Computed properties of VMnFePb (F-43m)

VMnFePb was built from TaMnFeSn (F-43m) by replacing Ta by V, then replacing Sn by Pb.

How was it computed?
The geometry is from r2SCAN (our DFT code, 500 eV cutoff) under symmetry constraints. Values from the machine-learned potential PET-OMat-S and LDA (Quantum ESPRESSO) follow a separate relaxation.

Computing times, on virtual CPUs of a shared AMD EPYC server
Method | k-points | One run
r2SCAN (our DFT code) | 11×11×11 | 80 s on 1 CPU
r2SCAN (GPAW) | 11×11×11 | not given
LDA (Quantum ESPRESSO) | 11×11×11 | not given
TPSS (VASP) | 11×11×11 | not given
RPA@PBEsol (VASP) | n/a | not given
PET-OMat-S | n/a | under 1 s on 1 CPU
PBEsol+DMFT (w2dynamics) | 16×16×16 | not given
One run is the wall time to compute the 4-atom cell from scratch, at fixed geometry with those k-points, plus any analysis of its bands, orbitals and charges, which differs between methods. The RPA's time for a cell covers about twenty starts of its program, on the primitive cell and several k-meshes, which count as one run. DMFT's k-points and times are for primitive cells, which can have fewer atoms, and one run covers its bands and all the iterations of its loop.

r2SCAN tends to overstate a metal's moments. The formation energy's elemental references include antiferromagnetic fcc Mn. The density of states is a broadened average over interpolated bands, and can be 20% or more from the value at the Fermi level itself. Bulk VMnFePb was computed with parallel spins. At its relaxed geometry under PBEsol, one antiparallel start ends about 30 meV per magnetic atom lower, so the moment, gap and stability given are not the ground state's. That test may not hold for r2SCAN, which finds much larger moments. A review of the runs doubts the formation energy, density of states and volume per atom from PBEsol (our DFT code) and TPSS (VASP), as the run may have ended in a false, metastable or unconverged electronic or spin state.

What does the calculation predict?
Property | Method and value
Formation energy (eV/atom) | PET-OMat-S gives 0.386
Volume per atom (Å³) | PET-OMat-S gives 14.13
Bulk modulus (GPa) | PET-OMat-S gives 123
Density of states at E_F (states/eV per atom) | LDA gives 0.36

The hybrid HSE06 in our DFT code has no result, as its electronic state failed the program's own checks. The hybrid HSE06 in the program VASP has no result, as it failed a test of convergence. Dynamical mean-field theory (PBEsol+DMFT in w2dynamics; U = 6.6 eV and J = 0.82 eV on Fe d; U = 6 eV and J = 0.76 eV on Mn d; U = 4.9 eV and J = 0.64 eV on V d) describes the paramagnet at 600 K. Such results depend on U and J. The paramagnet is a bad metal, in which d electrons of Mn scatter too strongly to form quasiparticles, so it has no mass enhancement. It has unscreened d moments of up to 2.9 μB.

What is known of its stability?
At 0 K, r2SCAN finds it unstable in this magnetic order. In r2SCAN it is unstable against its elements. The RPA's numerical error is about 5 meV per atom in a crystal with a clear gap and 15 in one without (40 in a magnetic metal), or at times three times that, so it doesn't resolve smaller differences. Its formation energies count from magnetic elements whose own energies can be 0.1 to 0.2 eV per atom off. In RPA@PBEsol (VASP), at the r2SCAN geometry and so with some strain energy, this crystal's formation energy from the elements is 0.234 eV/atom.

Where are the atoms?
{"space_group": "F-43m (No. 216)", "abc_angstrom": [6.367, 6.367, 6.367], "angles": [90, 90, 90], "sites": [["Mn", "4c", 0.25, 0.25, 0.25], ["Fe", "4d", 0.25, 0.25, 0.75], ["Pb", "4b", 0, 0, 0.5], ["V", "4a", 0, 0, 0]]}